Relaxed structures: InGa3Se4

The amount of Si in a sheet of InGa3Se4 was varied, by putting it in place of one Ga atom (site 1 of 3) in cells of 48, 32 and 16 atoms. In each cell the atoms and the in-plane lattice relaxed.

A sheet of InGa3Se4, relaxed in HSE06:
8
Lattice="6.6555 0 0 0 3.8382 0 0 0 18.1011" pbc="T T F"
Se 2.239 0 6.536
Se 5.499 1.919 6.644
Ga 1.116 1.919 7.635
Ga 4.4 0 7.798
In 1.139 1.919 10.237
Ga 4.387 0 10.283
Se 5.449 1.919 11.417
Se 2.306 0 11.57

Si substituting for Ga (site 1 of 3) in a sheet of InGa3Se4, 5.56% Si, relaxed in r2SCAN:
48
Lattice="-6.6804 11.5149 0 -6.6804 -11.5149 0 0 0 18.1011" pbc="T T F"
Se -4.426 -3.856 6.519
Se -11.107 -3.82 6.519
Se -4.398 -0.002 6.52
Se -4.398 3.84 6.52
Se -7.882 -5.734 6.632
Se -1.202 -1.943 6.632
Se -11.14 0.085 6.614
Se -7.835 1.919 6.638
Se -11.14 3.754 6.614
Se -7.871 -1.9 6.667
Se -7.871 5.738 6.667
Se -7.758 -9.596 6.754
Ga -5.614 -5.726 7.624
Ga -5.553 -1.921 7.6
Si -12.222 1.919 7.599
Ga -5.536 1.919 7.605
Ga -5.553 5.759 7.6
Ga -5.614 9.564 7.624
Ga -2.297 -3.852 7.814
Ga -8.977 -3.825 7.814
Ga -2.291 -0.068 7.831
Ga -8.901 0.032 7.841
Ga -8.901 3.806 7.841
Ga -2.291 3.906 7.831
In -5.556 -5.733 10.221
In -5.518 -1.919 10.204
In -12.195 1.919 10.201
In -5.528 1.919 10.21
In -5.518 5.757 10.204
In -5.556 9.571 10.221
Ga -8.967 -3.836 10.285
Ga -2.287 -3.84 10.285
Ga -8.932 0.014 10.301
Ga -2.289 -0.033 10.292
Ga -8.932 3.825 10.301
Ga -2.289 3.871 10.292
Se -1.191 1.919 11.341
Se -7.895 -5.745 11.434
Se -7.876 -1.92 11.398
Se -1.215 -1.932 11.434
Se -7.869 1.919 11.442
Se -7.876 5.758 11.398
Se -11.048 0 11.526
Se -11.048 3.839 11.526
Se -11.045 -3.839 11.573
Se -4.365 -3.838 11.573
Se -4.364 0.003 11.57
Se -4.364 3.835 11.57

Si substituting for Ga (site 1 of 3) in a sheet of InGa3Se4, 5.56% Si, relaxed in PBEsol:
48
Lattice="-6.627 11.4196 0 -6.627 -11.4196 0 0 0 18.1011" pbc="T T F"
Se -11.011 -3.788 6.503
Se -4.384 -3.825 6.503
Se -4.358 -0.002 6.503
Se -4.358 3.809 6.503
Se -7.825 -5.688 6.616
Se -1.198 -1.926 6.616
Se -11.046 0.084 6.603
Se -7.779 1.903 6.62
Se -11.046 3.722 6.603
Se -7.704 -9.516 6.749
Se -7.813 -1.885 6.655
Se -7.813 5.692 6.655
Ga -5.569 -5.68 7.625
Ga -5.508 -1.906 7.601
Si -12.128 1.903 7.614
Ga -5.495 1.903 7.605
Ga -5.508 5.713 7.601
Ga -5.569 9.486 7.625
Ga -8.906 -3.796 7.822
Ga -2.279 -3.817 7.822
Ga -2.275 -0.069 7.84
Ga -8.831 0.033 7.848
Ga -8.831 3.773 7.848
Ga -2.275 3.875 7.84
In -5.511 -5.682 10.213
In -5.469 -1.903 10.194
In -12.096 1.903 10.202
In -5.484 1.903 10.199
In -5.469 5.71 10.194
In -5.511 9.489 10.213
Ga -8.896 -3.807 10.281
Ga -2.269 -3.806 10.281
Ga -8.858 0.014 10.298
Ga -2.273 -0.035 10.29
Ga -8.858 3.792 10.298
Ga -2.273 3.842 10.29
Se -7.808 -1.906 11.409
Se -1.183 1.903 11.356
Se -7.808 5.712 11.409
Se -7.83 -5.697 11.45
Se -1.203 -1.916 11.45
Se -10.959 -0.004 11.54
Se -7.802 1.903 11.458
Se -10.959 3.811 11.54
Se -10.957 -3.809 11.587
Se -4.33 -3.804 11.587
Se -4.334 0.004 11.583
Se -4.334 3.803 11.583

Si substituting for Ga (site 1 of 3) in a sheet of InGa3Se4, 5.56% Si, relaxed in HSE06:
48
Lattice="-6.6881 11.5388 0 -6.6881 -11.5388 0 0 0 18.1011" pbc="T T F"
Se -4.437 -3.886 6.519
Se -11.125 -3.807 6.519
Se -4.408 0.013 6.517
Se -4.408 3.833 6.517
Se -7.866 -5.752 6.645
Se -7.879 -1.905 6.64
Se -1.178 -1.94 6.645
Se -11.156 0.056 6.619
Se -7.831 1.923 6.643
Se -11.156 3.79 6.619
Se -7.879 5.751 6.64
Se -7.788 -9.616 6.732
Ga -5.565 -1.926 7.578
Si -12.256 1.923 7.574
Ga -5.535 1.923 7.624
Ga -5.565 5.773 7.578
Ga -5.603 -5.739 7.656
Ga -5.603 9.585 7.656
Ga -2.291 -3.872 7.799
Ga -8.979 -3.82 7.799
Ga -8.909 0.014 7.826
Ga -2.292 -0.047 7.821
Ga -8.909 3.832 7.826
Ga -2.292 3.893 7.821
In -5.538 -1.923 10.201
In -12.23 1.923 10.191
In -5.533 1.923 10.233
In -5.538 5.769 10.201
In -5.561 -5.748 10.255
Ga -2.286 -3.855 10.286
Ga -8.974 -3.838 10.286
Ga -8.938 0.008 10.301
Ga -2.289 -0.026 10.297
Ga -8.938 3.838 10.301
Ga -2.289 3.872 10.297
In -5.561 9.594 10.255
Se -7.906 -5.755 11.436
Se -7.889 -1.924 11.41
Se -1.218 -1.937 11.436
Se -7.878 1.923 11.441
Se -1.197 1.923 11.361
Se -7.889 5.77 11.41
Se -11.062 0.011 11.52
Se -11.062 3.835 11.52
Se -11.06 -3.854 11.569
Se -4.371 -3.838 11.569
Se -4.374 -0.004 11.566
Se -4.374 3.85 11.566

Si substituting for Ga (site 1 of 3) in a sheet of InGa3Se4, 8.33% Si, relaxed in r2SCAN:
32
Lattice="-6.7036 7.6748 0 -6.7036 -7.6748 0 0 0 18.1011" pbc="T T F"
Se -4.418 -0.009 6.517
Se -4.418 3.847 6.517
Se -4.459 -3.912 6.603
Se -7.922 -1.892 6.647
Se -11.163 0.075 6.603
Se -7.922 5.73 6.647
Se -7.838 -5.756 6.743
Se -7.864 1.919 6.657
Si -5.579 -5.756 7.56
Ga -5.623 -1.889 7.606
Ga -5.556 1.919 7.603
Ga -5.623 5.727 7.606
Ga -9.021 -3.785 7.832
Ga -2.318 -0.052 7.832
Ga -8.951 0.028 7.845
Ga -8.951 3.81 7.845
In -5.538 -5.756 10.172
In -5.559 -1.893 10.211
In -5.534 1.919 10.212
In -5.559 5.73 10.211
Ga -9.002 -3.811 10.292
Ga -8.968 0.01 10.305
Ga -2.298 -0.026 10.292
Ga -8.968 3.828 10.305
Se -7.893 -5.756 11.338
Se -7.908 -1.913 11.426
Se -7.889 1.919 11.429
Se -7.908 5.75 11.426
Se -4.385 -3.844 11.52
Se -11.089 0.007 11.52
Se -4.371 0.003 11.581
Se -4.371 3.835 11.581

Si substituting for Ga (site 1 of 3) in a sheet of InGa3Se4, 8.33% Si, relaxed in PBEsol:
32
Lattice="-6.6475 7.6129 0 -6.6475 -7.6129 0 0 0 18.1011" pbc="T T F"
Se -4.37 -0.005 6.498
Se -4.37 3.811 6.498
Se -4.418 -3.881 6.59
Se -7.867 -1.875 6.634
Se -11.065 0.074 6.59
Se -7.806 1.903 6.642
Se -7.867 5.682 6.634
Se -7.774 -5.71 6.735
Si -5.533 -5.71 7.572
Ga -5.576 -1.869 7.603
Ga -5.511 1.903 7.601
Ga -5.576 5.675 7.603
Ga -8.946 -3.753 7.843
Ga -2.299 -0.053 7.843
Ga -8.881 0.031 7.854
Ga -8.881 3.776 7.854
In -5.488 -5.71 10.17
In -5.509 -1.873 10.198
In -5.485 1.903 10.2
In -5.509 5.68 10.198
Ga -8.928 -3.78 10.292
Ga -8.892 0.01 10.303
Ga -2.281 -0.026 10.292
Ga -8.892 3.796 10.303
Se -7.825 -5.71 11.355
Se -7.837 -1.898 11.439
Se -7.819 1.903 11.443
Se -7.837 5.704 11.439
Se -4.351 -3.81 11.534
Se -10.999 0.003 11.534
Se -4.338 0.004 11.596
Se -4.338 3.802 11.596

Si substituting for Ga (site 1 of 3) in a sheet of InGa3Se4, 8.33% Si, relaxed in HSE06:
32
Lattice="-6.7127 7.6488 0 -6.7127 -7.6488 0 0 0 18.1011" pbc="T T F"
Se -4.453 -0.02 6.51
Se -4.453 3.845 6.51
Se -4.456 -3.905 6.596
Se -7.921 -1.898 6.632
Se -11.169 0.081 6.596
Se -7.868 1.912 6.644
Se -7.921 5.723 6.632
Se -7.86 -5.737 6.735
Si -5.594 -5.737 7.559
Ga -5.639 -1.902 7.618
Ga -5.574 1.912 7.61
Ga -5.639 5.726 7.618
Ga -9.049 -3.779 7.813
Ga -8.962 0.022 7.832
Ga -2.336 -0.045 7.813
Ga -8.962 3.803 7.832
In -5.534 -5.737 10.174
In -5.563 -1.893 10.23
In -5.54 1.912 10.228
In -5.563 5.717 10.23
Ga -9.013 -3.797 10.287
Ga -8.976 0.011 10.307
Ga -2.3 -0.027 10.287
Ga -8.976 3.814 10.307
Se -7.891 -5.737 11.335
Se -7.911 -1.908 11.434
Se -7.89 1.912 11.442
Se -7.911 5.732 11.434
Se -4.385 -3.834 11.532
Se -11.098 0.01 11.532
Se -4.374 0.002 11.586
Se -4.374 3.823 11.586

Si substituting for Ga (site 1 of 3) in a sheet of InGa3Se4, 16.7% Si, relaxed in r2SCAN:
16
Lattice="0 -7.7024 0 6.6971 3.8512 0 0 0 18.1011" pbc="T T F"
Se 2.267 -3.857 6.581
Se 2.267 0.005 6.581
Se 5.508 -1.926 6.726
Se 5.514 1.926 6.652
Si 1.133 -5.777 7.48
Ga 1.093 -1.926 7.653
Ga 4.424 -3.885 7.856
Ga 4.424 0.034 7.856
In 1.178 -5.777 10.114
In 1.125 -1.926 10.242
Ga 4.42 -3.872 10.308
Ga 4.42 0.021 10.308
Se 5.528 -1.926 11.348
Se 2.309 -3.871 11.534
Se 2.309 0.02 11.534
Se 5.483 1.926 11.466

Si substituting for Ga (site 1 of 3) in a sheet of InGa3Se4, 16.7% Si, relaxed in PBEsol:
16
Lattice="0 -7.631 0 6.6351 3.8155 0 0 0 18.1011" pbc="T T F"
Se 2.25 -3.825 6.564
Se 2.25 0.01 6.564
Se 5.454 1.908 6.628
Se 5.45 -1.908 6.718
Si 1.118 -5.723 7.489
Ga 1.075 -1.908 7.651
Ga 4.38 -3.86 7.867
Ga 4.38 0.045 7.867
In 1.18 -5.723 10.105
In 1.115 -1.908 10.23
Ga 4.38 -3.84 10.308
Ga 4.38 0.024 10.308
Se 5.488 -1.908 11.357
Se 5.438 1.908 11.486
Se 2.284 -3.834 11.551
Se 2.284 0.019 11.551

Si substituting for Ga (site 1 of 3) in a sheet of InGa3Se4, 16.7% Si, relaxed in HSE06:
16
Lattice="0 -7.7115 0 6.6975 3.8557 0 0 0 18.1011" pbc="T T F"
Se 2.253 -3.875 6.585
Se 2.253 0.02 6.585
Se 5.516 1.928 6.63
Se 5.537 -1.928 6.735
Si 1.138 -5.784 7.5
Ga 1.087 -1.928 7.648
Ga 4.427 -3.9 7.842
Ga 4.427 0.045 7.842
In 1.178 -5.784 10.129
In 1.116 -1.928 10.249
Ga 4.425 -3.884 10.307
Ga 4.425 0.028 10.307
Se 5.527 -1.928 11.344
Se 2.306 -3.873 11.529
Se 2.306 0.017 11.529
Se 5.485 1.928 11.481
